Relaxed structures: WMoSi4

Films of WMoSi4 with (010) faces were cut to different thicknesses. Each has the bulk's composition, and bare surfaces. Indices refer to the conventional cell of the ordered crystal (Cmmm). On the tetragonal axes of the simpler crystal in which Mo and W aren't told apart, (010) is of the type {001}. The in-plane lattice was held at the bulk's, and all atoms relaxed.

The (010) surface of WMoSi4 (Cmmm), 3.9 Å film, relaxed in PBEsol (VASP):
6
Lattice="4.5242 0 0 0 4.5219 0 0 0 15.5871" pbc="T T F"
Si 0 0 6.567
Si 2.262 2.261 6.567
W 2.262 0 7.794
Mo 0 2.261 7.794
Si 0 0 9.02
Si 2.262 2.261 9.02

The (010) surface of WMoSi4 (Cmmm), 7.8 Å film, relaxed in PBEsol (VASP):
12
Lattice="4.5242 0 0 0 4.5219 0 0 0 19.4977" pbc="T T F"
Si 0 0 6.616
Si 2.262 2.261 6.594
W 2.262 0 7.815
Mo 0 2.261 7.838
Si 0 0 9.123
Si 2.262 2.261 9.112
Si 2.262 0 10.385
Si 0 2.261 10.374
Mo 0 0 11.659
W 2.262 2.261 11.683
Si 2.262 0 12.904
Si 0 2.261 12.882

The (010) surface of WMoSi4 (Cmmm), 15.6 Å film, relaxed in PBEsol (VASP):
24
Lattice="4.5242 0 0 0 4.5219 0 0 0 27.3189" pbc="T T F"
Si 0 0 6.594
Si 2.262 2.261 6.581
W 2.262 0 7.812
Mo 0 2.261 7.826
Si 0 0 9.097
Si 2.262 2.261 9.09
Si 2.262 0 10.392
Si 0 2.261 10.389
Mo 0 0 11.702
W 2.262 2.261 11.701
Si 2.262 0 12.989
Si 0 2.261 12.991
Si 0 0 14.328
Si 2.262 2.261 14.33
W 2.262 0 15.618
Mo 0 2.261 15.617
Si 0 0 16.93
Si 2.262 2.261 16.927
Si 2.262 0 18.229
Si 0 2.261 18.222
Mo 0 0 19.493
W 2.262 2.261 19.507
Si 2.262 0 20.738
Si 0 2.261 20.725
